Relaxed structures: NaH2I

In NaH2I, every Na atom was replaced by Li, K or Rb. Each began in the structure of NaH2I, and the atoms and the lattice relaxed within its symmetry.

NaH2I (P21/m), relaxed in LDA (VASP):
{"group": "P2_1/m", "cell": {"a": 4.321, "b": 4.359, "c": 8.965, "beta": 92.5}, "sites": [["H", "4f", 0.2167, 0.1612, 0.0786], ["I", "2e", 0.2652, 0.25, 0.6922], ["Na", "2e", 0.2389, 0.25, 0.3479]]}

NaH2I (P21/m), relaxed in SCAN+rVV10 (VASP):
{"group": "P2_1/m", "cell": {"a": 4.427, "b": 4.43, "c": 9.476, "beta": 91.73}, "sites": [["H", "4f", 0.2288, 0.1657, 0.0803], ["I", "2e", 0.2629, 0.25, 0.6815], ["Na", "2e", 0.2383, 0.25, 0.3481]]}

RbH2I (Pmmn), unstable to distortion according to a learned potential, relaxed in r2SCAN+D3(BJ) (VASP) (doubtful: it relaxed to a cell whose proportions differ from the given one's by over 8%):
{"group": "Pmmn", "origin": 2, "cell": {"a": 5.098, "b": 5.41, "c": 7.873}, "sites": [["H", "4e", 0.25, 0.181, 0.0345], ["I", "2b", 0.25, 0.75, 0.2831], ["Rb", "2b", 0.25, 0.75, 0.743]]}
